Tetragonal Cs2HgTe2 from first principles

The starting structure is a calculated one, made by putting other elements into a structure from the Materials Project or the Crystallography Open Database and relaxing it with the learned potential PET-OMat.

HSE06: hybrid DFT (VASP), gave the structure
G0W0@PBEsol: many-body GW (VASP), at the HSE06 geometry
r2SCAN: meta-GGA DFT (VASP), relaxed for itself

Computing times, on virtual CPUs of a shared Intel Xeon server
Method | k-points | One run
HSE06 (VASP) | 3×3×3 | 7.6 min on 1 CPU
r2SCAN (VASP) | 5×5×5 | 2.9 min on 1 CPU
r2SCAN+D3(BJ) (VASP) | 5×5×5 | 4 min on 1 CPU
rMGGAC (VASP) | 5×5×5 | 7.3 min on 1 CPU
HSEsol (VASP) | 3×3×3 | 4.6 min on 1 CPU
G0W0@PBEsol (VASP) | 3×3×3 | 5 min on 16 CPUs
evGW0@r2SCAN (VASP) | 2×2×2 | 6.8 min on 12 CPUs
One run is the wall time to compute the 5-atom cell from scratch, at fixed geometry with those k-points, plus any analysis of its bands, orbitals and charges, which differs between methods. Semilocal runs correct the energies, forces and stresses of HSE06 (VASP) for a coarse k-mesh, and a single run's time leaves them out.

The G0W0@PBEsol gap is rough, as its basis and k-mesh aren't fully converged. Spin-orbit coupling is left out of the properties listed below, though the crystal holds Hg and Te. Optical values are for the mean permittivity over polarisations, from direct transitions, broadened by 0.1 eV or more, and lack excitons, local fields and phonons. They have a k-mesh of their own (8×8×8), which can leave them a few per cent off. For G0W0@PBEsol they come from the transitions of r2SCAN, all moved by the difference between the direct gaps, which can jump by a few tenths of an eV where that gap changes its k-point or its bands. For HSE06 they come from its own bands, often on a coarser mesh. The onset of absorption is not the band gap. In tests on known crystals, it was typically 23% too low in PBEsol and 8% too low in r2SCAN, but 9% too high with the hybrid HSE06. In tests on transparent crystals, the index at 589 nm was typically 11% too high in PBEsol and 6% too high in r2SCAN, and 3 or 4% off with the hybrid HSE06. The HSE06 k-mesh is coarse, which can put its gap about 0.1 eV off.

The crystal is tetragonal (I4/mmm). Its primitive cell in POSCAR format:
Cs2HgTe2
1.0
0 -5.5687 0
-5.5687 0 0
2.7844 -2.7844 -9.4028
Te Cs Hg
2 2 1
Direct
0.139 0.861 0.722
0.861 0.139 0.278
0.3449 0.6551 0.3101
0.6551 0.3449 0.6899
0 0 0

Property | HSE06 | G0W0@PBEsol | r2SCAN
Band gap (eV) | 2.43 | 3.14 | 1.95
Formation energy (eV/atom) | −0.904 | n/a | −0.920
Volume per atom (Å³) | 58.32 | n/a | 57.55
Onset of strong absorption (10 per μm), in eV | 3.62 | 4.08 | 3.10
Reflectance at 589 nm (%) | 11.8 | 10.6 | 14.4
Refractive index at 589 nm | 2.05 | 1.96 | 2.23

In HSE06 the gap is nearly direct. The self-consistent evGW0@r2SCAN in the program VASP gives a band gap of 3.61 eV. Local-orbital LDA in the program SIESTA disagrees on the volume per atom, giving 49.73 Å³. PBEsol+D3(BJ) in the program GPAW disagrees on the volume per atom, giving 50.12 Å³.

At 0 K, PBEsol in the program VASP finds a vibration that is very soft or unstable.